Crystal record: SrHfNb2O8 (Cm)

SrHfNb2O8 was modelled from SrHfTa2O8 (Cm; itself made from LaTaO4 by substitution) by replacing Ta by Nb.

How was it computed?
Structure relaxed by PBEsol in the program VASP. Also run on that structure: the hybrid HSE06@PBE (GPAW). Relaxed separately: the machine-learned potential SevenNet-0+D3(BJ).

Computing times, on virtual CPUs of a shared server
Method | k-points | One run
PBEsol (VASP) | 7×7×5 | not given
HSE06@PBE (GPAW) | 4×4×3 | 14 min on 8 CPUs
SevenNet-0+D3(BJ) | n/a | under 1 s on 1 CPU
One run is the wall time to compute the 12-atom cell from scratch, at fixed geometry with those k-points, plus any analysis of its bands, orbitals and charges, which differs between methods.

An atom moved by 1.0 Å as the cell relaxed, so its bonds may not be those that it was built with. In PBEsol, the conduction edge lies off the points of symmetry and was only roughly located, which at times puts the electron mass 10% or more off.

Where are the atoms?
The crystal is monoclinic (Cm). Its primitive cell in POSCAR format:
SrHfNb2O8
1.0
1.9198 -7.4837 0.2025
-1.9198 -7.4837 0.2025
0 -0.4814 -5.5374
O Sr Hf Nb
8 1 1 2
Direct
0.0922 0.0922 0.7578
0.8945 0.8945 0.2971
0.5287 0.5287 0.0595
0.4878 0.4878 0.5292
0.3031 0.3031 0.4804
0.7085 0.7085 0.9003
0.3465 0.3465 0.9438
0.6791 0.6791 0.4514
0.171 0.171 0.1629
0.7936 0.7936 0.6236
0.4122 0.4122 0.2116
0.5827 0.5827 0.7156

What does the calculation predict?
Property | Method and value
Band gap (eV) | PBEsol gives 2.82, HSE06@PBE gives 4.79
Formation energy (eV/atom) | PBEsol gives −3.033, SevenNet-0+D3(BJ) gives −2.915
Volume per atom (Å³) | PBEsol gives 13.29, SevenNet-0+D3(BJ) gives 13.81
Harmonic-mean electron mass (m_e) | PBEsol gives 1.484

In PBEsol the gap is indirect; the valence edge is mainly O p; the conduction edge is mainly Nb d.

What is known of its stability?
At 0 K, SevenNet-0+D3(BJ) finds it unstable against strain.